Cd6Co (R-3)

This crystal was modelled from Ag6Cu (R-3) by replacing Ag by Cd, then replacing Cu by Co.

How was it computed?
Our DFT code relaxed the cell in PBEsol, with our DFT code's soft PAW datasets, plane waves to 420 eV, Gaussian smearing of 0.1 eV. A copy was also relaxed with the hybrid HSE06 (our DFT code) and the machine-learned potential SevenNet-l3i5.

Computing times, on virtual CPUs of a shared AMD EPYC server
Method | k-points | One run
PBEsol (our DFT code) | 7×7×7 | 66 s on 1 CPU
r2SCAN (our DFT code) | 7×7×7 | 69 s on 1 CPU
HSE06 (our DFT code) | 6×6×6 | 3.5 min on 12 CPUs
HSE12s (our DFT code) | 6×6×6 | 1.8 min on 12 CPUs
SevenNet-l3i5 | n/a | under 1 s on 1 CPU
PBEsol+DMFT (w2dynamics) | 8×8×8 | not given
One run is the wall time to compute the 7-atom cell from scratch, at fixed geometry with those k-points, plus any analysis of its bands, orbitals and charges, which differs between methods. DMFT's k-points and times are for primitive cells, which can have fewer atoms, and one run covers its bands and all the iterations of its loop.

PBEsol: This metal's shear constants change too much with the k-mesh or smearing to give. HSE06 tends to make a metal's bands too wide and its moments too large, so a GGA is often nearer to measurement. Bulk Cd6Co was computed with parallel spins. At its relaxed geometry under PBEsol, the lower of two antiparallel starts ends within 15 meV per magnetic atom, so the true order is left open. A review of the runs doubts the spin moment per atom, formation energy and volume per atom from r2SCAN (our DFT code), as the run may have ended in a false, metastable or unconverged electronic or spin state. A review of the runs doubts the formation energy and volume per atom from r2SCAN (our DFT code), as the cell may not be fully relaxed.

What does the calculation predict?
Method | Formation energy (eV/atom) | Spin moment per atom (μB) | Volume per atom (Å³) | Bulk modulus (GPa)
PBEsol | 0.165 | 0.11 | 18.46 | 80
HSE06 | n/a | 0.29 | n/a | n/a
SevenNet-l3i5 | 0.123 | n/a | 20.05 | 62

It has no band gap in PBEsol, and the states at the Fermi level are mainly Co d and Cd p. It has none in HSE06 or HSE12s either. r2SCAN-L in the program VASP has no result, as it failed a test of convergence. Dynamical mean-field theory (PBEsol+DMFT in w2dynamics; U = 7.3 eV and J = 0.88 eV on Co d) describes the paramagnet at 600 K. Such results depend on U and J. The paramagnet is a Fermi liquid. It has a mass enhancement of 1.6 and no large unscreened d moment.

What is known of its stability?
At 0 K, PBEsol finds no imaginary vibration at the zone centre, though r2SCAN in our DFT code finds it unstable, with imaginary vibration at the zone centre (down to 161i cm⁻¹). In PBEsol it is unstable against its elements.

Where are the atoms?
The crystal is trigonal (R-3). Its primitive cell in extended XYZ format, in Å:
7
Lattice="3.9241 2.2656 2.4227 -3.9241 2.2656 2.4227 0 -4.5312 2.4227" pbc="T T T"
Co 0 0 0
Cd -0.523 1.628 4.929
Cd 0.523 -1.628 2.339
Cd -1.148 -1.267 4.929
Cd 1.148 1.267 2.339
Cd 1.672 -0.361 4.929
Cd -1.672 0.361 2.339